Computed properties of Pt3Pd5Si8 (Cm)

Pt3Pd5Si8 was modelled from Pt3Ni5Si8 (Cm; itself made from NiSi by substitution) by replacing Ni by Pd.

Method
We optimised the atoms and lattice with plane-wave PBE, keeping the symmetry. For comparison we relaxed it with the machine-learned potential PET-OMat-S.

Computing times, on virtual CPUs of a shared Intel Xeon (Granite Rapids) server
Method | k-points | One run
PBE | 5×5×6 | 4.1 min on 2 CPUs
r2SCAN | 5×5×6 | 7.1 min on 1 CPU
PET-OMat-S | n/a | under 1 s on 1 CPU
One run is the wall time to compute the 16-atom cell from scratch, at fixed geometry with those k-points, plus any analysis of its bands, orbitals and charges, which differs between methods.

The density of states is a broadened average over interpolated bands, and can be 20% or more from the value at the Fermi level itself.

Structure
data_Pt3Pd5Si8
_symmetry_space_group_name_H-M 'Cm'
_symmetry_Int_Tables_number 8
_cell_length_a 12.16
_cell_length_b 7.092
_cell_length_c 5.632
_cell_angle_alpha 90
_cell_angle_beta 90.04
_cell_angle_gamma 90
loop_
_atom_site_label
_atom_site_fract_x
_atom_site_fract_y
_atom_site_fract_z
Si1 0.086 0.2522 0.1783
Si2 0.663 0 0.8236
Si3 0.4133 0.2523 0.679
Si4 0.8378 0 0.3204
Si5 0.166 0 0.8229
Si6 0.3346 0 0.318
Pd1 0.5273 0 0.4979
Pd2 0.2197 0.252 0.5014
Pd3 0.4711 0 0.9968
Pd4 0.0316 0 0.5002
Pt1 0.2784 0.2499 0.0015
Pt2 0.9739 0 0.9998

Properties
Property | Method and value
Formation energy (eV/atom) | PBE gives −0.597, PET-OMat-S gives −0.586
Volume per atom (Å³) | PBE gives 15.18, PET-OMat-S gives 15.18
Bulk modulus (GPa) | PET-OMat-S gives 154
Density of states within 0.4 eV of E_F (states/eV per atom) | PBE gives 0.26

It has no band gap in PBE.

Stability
At 0 K, PET-OMat-S finds no imaginary vibration in a supercell of 32 atoms.